Relaxed structures: Pb2ZrTiO6

In Pb2ZrTiO6, every Zr atom was replaced by Sn or Hf. Each began in the structure of Pb2ZrTiO6, and the atoms and the lattice relaxed within its symmetry.

Pb2ZrTiO6 (P4/mmm), unstable to distortion according to a learned potential, relaxed in r2SCAN+rVV10 (VASP):
{"group": "P4/mmm", "cell": {"a": 4.052, "c": 8.027}, "sites": [["O", "2e", 0, 0.5, 0.5], ["O", "2f", 0, 0.5, 0], ["O", "2h", 0.5, 0.5, 0.2374], ["Pb", "2g", 0, 0, 0.2358], ["Ti", "1c", 0.5, 0.5, 0], ["Zr", "1d", 0.5, 0.5, 0.5]]}

Pb2ZrTiO6 (P4/mmm), unstable to distortion according to a learned potential, relaxed in revPBE (SIESTA):
{"group": "P4/mmm", "cell": {"a": 4.12, "c": 8.155}, "sites": [["O", "2e", 0, 0.5, 0.5], ["O", "2f", 0, 0.5, 0], ["O", "2h", 0.5, 0.5, 0.237], ["Pb", "2g", 0, 0, 0.2357], ["Ti", "1c", 0.5, 0.5, 0], ["Zr", "1d", 0.5, 0.5, 0.5]]}

Pb2SnTiO6 (P4/mmm), unstable to distortion according to a learned potential, relaxed in r2SCAN+rVV10 (VASP):
{"group": "P4/mmm", "cell": {"a": 3.997, "c": 7.956}, "sites": [["O", "2e", 0, 0.5, 0.5], ["O", "2f", 0, 0.5, 0], ["O", "2h", 0.5, 0.5, 0.2415], ["Pb", "2g", 0, 0, 0.2408], ["Sn", "1d", 0.5, 0.5, 0.5], ["Ti", "1c", 0.5, 0.5, 0]]}

Pb2SnTiO6 (P4/mmm), unstable to distortion according to a learned potential, relaxed in revPBE (SIESTA):
{"group": "P4/mmm", "cell": {"a": 4.102, "c": 8.116}, "sites": [["O", "2e", 0, 0.5, 0.5], ["O", "2f", 0, 0.5, 0], ["O", "2h", 0.5, 0.5, 0.2386], ["Pb", "2g", 0, 0, 0.2385], ["Sn", "1d", 0.5, 0.5, 0.5], ["Ti", "1c", 0.5, 0.5, 0]]}

Pb2HfTiO6 (P4/mmm), unstable to distortion according to a learned potential, relaxed in r2SCAN+rVV10 (VASP):
{"group": "P4/mmm", "cell": {"a": 4.028, "c": 7.982}, "sites": [["Hf", "1d", 0.5, 0.5, 0.5], ["O", "2e", 0, 0.5, 0.5], ["O", "2f", 0, 0.5, 0], ["O", "2h", 0.5, 0.5, 0.2398], ["Pb", "2g", 0, 0, 0.2382], ["Ti", "1c", 0.5, 0.5, 0]]}

Pb2HfTiO6 (P4/mmm), unstable to distortion according to a learned potential, relaxed in revPBE (SIESTA):
{"group": "P4/mmm", "cell": {"a": 4.107, "c": 8.123}, "sites": [["Hf", "1d", 0.5, 0.5, 0.5], ["O", "2e", 0, 0.5, 0.5], ["O", "2f", 0, 0.5, 0], ["O", "2h", 0.5, 0.5, 0.2386], ["Pb", "2g", 0, 0, 0.2371], ["Ti", "1c", 0.5, 0.5, 0]]}
